Computed properties of Ni3Pd (P63/mmc)

This crystal was modelled from Ni3Sn (Fm-3m) by replacing Sn by Pd, then relaxing it anew from a structure of space group P63/mmc.

Quantum ESPRESSO relaxed the cell in PBE, with GBRV 1.5 ultrasoft PBE pseudopotentials, cutoffs of 45 Ry for the orbitals and 360 Ry for the density, and Gaussian smearing of 0.1 eV. That geometry also served for SCAN (VASP). A copy was also relaxed with the machine-learned potential SevenNet-l3i5.

Computing times, on virtual CPUs of a shared server
Method | k-points | One run
PBE (Quantum ESPRESSO) | 8×8×9 | 2 min on 8 CPUs
SCAN (VASP) | 8×8×9 | not given
SevenNet-l3i5 | n/a | under 1 s on 1 CPU
One run is the wall time to compute the 8-atom cell from scratch, at fixed geometry with those k-points, plus any analysis of its bands, orbitals and charges, which differs between methods.

The density of states is a broadened average over interpolated bands, and can be 20% or more from the value at the Fermi level itself. The spins were started parallel, and another order may lie lower.

data_Ni3Pd
_symmetry_space_group_name_H-M 'P63/mmc'
_symmetry_Int_Tables_number 194
_cell_length_a 5.159
_cell_length_b 5.159
_cell_length_c 4.204
_cell_angle_alpha 90
_cell_angle_beta 90
_cell_angle_gamma 120
loop_
_atom_site_label
_atom_site_fract_x
_atom_site_fract_y
_atom_site_fract_z
Ni1 0.3225 0.1613 0.25
Pd1 0.3333 0.6667 0.25

At 0 K, SevenNet-l3i5 finds no imaginary vibration in a supercell of 64 atoms. In PBE it is unstable against its elements.

Property | Method and value
Formation energy (eV/atom) | PBE gives 0.050, SevenNet-l3i5 gives 0.001
Spin moment per atom (μB) | PBE gives 0.59, SCAN gives 0.73
Volume per atom (Å³) | PBE gives 12.11, SevenNet-l3i5 gives 12.11
Bulk modulus (GPa) | SevenNet-l3i5 gives 190
Density of states at E_F (states/eV per atom) | PBE gives 2.04, SCAN gives 0.77

It has no band gap in PBE, and the states at the Fermi level are mainly Ni d.